Relaxed structures: Sr2RuCoSi2

One point defect at a time was put into Sr2RuCoSi2: Si vacancy; Si-on-Co antisite; Sr vacancy. The perfect cell has 24 atoms. Its lattice was held, and the atoms relaxed.

A neutral Si vacancy in Sr2RuCoSi2 (P-4m2), 24-atom cell, relaxed in r2SCAN (VASP):
23
Lattice="0 8.151 0 -8.151 0 0 4.0755 4.0755 8.7916" pbc="T T T"
Ru -6.138 2.038 0.009
Ru -2.013 2.038 0.009
Co -4.076 0.048 0.076
Co -4.076 4.027 0.076
Si -6.114 4.106 1.052
Si -2.037 4.106 1.052
Si -6.114 8.121 1.052
Si -2.037 8.121 1.052
Sr 0 6.113 2.52
Sr -4.076 2.038 2.578
Sr 0 2.038 2.566
Sr -4.076 6.113 2.586
Sr -2 4.045 6.272
Sr 2 4.045 6.272
Sr -2 8.182 6.272
Sr 2 8.182 6.272
Si -4.076 6.113 7.645
Si 0 6.113 7.749
Si -4.076 10.189 7.837
Ru -1.897 10.189 8.7
Ru 1.897 10.189 8.7
Co -4.076 4.1 8.767
Co -4.076 8.126 8.767

A neutral Si vacancy in Sr2RuCoSi2 (P-4m2), 24-atom cell, relaxed in PBEsol (VASP):
23
Lattice="0 8.1172 0 -8.1172 0 0 4.0586 4.0586 8.3532" pbc="T T T"
Ru -6.121 2.029 0.009
Ru -1.996 2.029 0.009
Co -4.059 4.032 0.064
Co -4.059 8.144 0.064
Si -6.095 4.093 1.07
Si -2.022 4.093 1.07
Si -6.095 8.082 1.07
Si -2.022 8.082 1.07
Sr -4.059 2.029 2.501
Sr 0 2.029 2.49
Sr -4.059 6.088 2.547
Sr 0 6.088 2.458
Sr -1.984 4.021 5.892
Sr 1.984 4.021 5.892
Sr -1.984 8.155 5.892
Sr 1.984 8.155 5.892
Si -4.059 6.088 7.158
Si 0 6.088 7.31
Si -4.059 10.146 7.401
Ru -1.845 10.146 8.25
Ru 1.845 10.146 8.25
Co -4.059 4.089 8.321
Co -4.059 8.087 8.321

A neutral Si-on-Co antisite in Sr2RuCoSi2 (P-4m2), 24-atom cell, relaxed in r2SCAN (VASP):
{"group": "I-4m2", "cell": {"a": 8.151, "c": 17.583}, "sites": [["Co", "2a", 0, 0, 0], ["Co", "4f", 0, 0.5, 0.0021], ["Ru", "8g", 0.245, 0.245, 0.5], ["Si", "2b", 0, 0, 0.5], ["Si", "8i", 0, 0.2512, 0.9389], ["Si", "8i", 0, 0.2643, 0.4279], ["Sr", "8i", 0, 0.243, 0.1512], ["Sr", "8i", 0, 0.2529, 0.6494]]}

A neutral Si-on-Co antisite in Sr2RuCoSi2 (P-4m2), 24-atom cell, relaxed in PBEsol (VASP):
{"group": "I-4m2", "cell": {"a": 8.117, "c": 16.706}, "sites": [["Co", "2b", 0, 0, 0.5], ["Co", "4f", 0, 0.5, 0.5034], ["Ru", "8g", 0.2433, 0.2433, 0], ["Si", "2a", 0, 0, 0], ["Si", "8i", 0, 0.2523, 0.4359], ["Si", "8i", 0, 0.2652, 0.9215], ["Sr", "8i", 0, 0.2413, 0.6553], ["Sr", "8i", 0, 0.2536, 0.1528]]}

A neutral Sr vacancy in Sr2RuCoSi2 (P-4m2), 24-atom cell, relaxed in r2SCAN (VASP):
23
Lattice="0 8.151 0 -8.151 0 0 4.0755 4.0755 8.7916" pbc="T T T"
Ru -6.126 2.038 0.01
Ru -2.025 2.038 0.01
Si -6.112 4.075 1.085
Si -2.039 4.075 1.085
Si -6.112 8.152 1.085
Si -2.039 8.152 1.085
Sr -4.076 2.038 2.57
Sr -4.076 6.113 2.585
Sr 0 6.113 2.567
Sr -2.041 4.089 6.223
Sr 2.041 4.089 6.223
Sr -2.041 8.137 6.223
Sr 2.041 8.137 6.223
Si -4.076 6.113 7.706
Si 0 6.113 7.704
Si -4.076 10.189 7.698
Si 0 10.189 7.65
Co -4.076 4.082 8.778
Co -4.076 8.145 8.778
Co 0 8.159 8.782
Ru -2.031 10.189 8.782
Ru 2.031 10.189 8.782
Co 0 12.218 8.782

A neutral Sr vacancy in Sr2RuCoSi2 (P-4m2), 24-atom cell, relaxed in PBEsol (VASP):
23
Lattice="0 8.1172 0 -8.1172 0 0 4.0586 4.0586 8.3532" pbc="T T T"
Ru -6.105 2.029 0.01
Ru -2.012 2.029 0.01
Co -4.059 4.064 0.004
Ru -6.086 6.088 0.001
Ru -2.031 6.088 0.001
Co -4.059 8.112 0.004
Si -6.095 4.053 1.111
Si -2.022 4.053 1.111
Si -6.095 8.123 1.111
Si -2.022 8.123 1.111
Sr -4.059 2.029 2.509
Sr -4.059 6.088 2.528
Sr 0 6.088 2.506
Sr -2.021 4.063 5.837
Sr 2.021 4.063 5.837
Sr -2.021 8.113 5.837
Sr 2.021 8.113 5.837
Si -4.059 6.088 7.234
Si -4.059 10.146 7.239
Si 0 10.146 7.231
Si 0 6.088 7.251
Co -4.059 4.068 8.339
Co -4.059 8.108 8.339
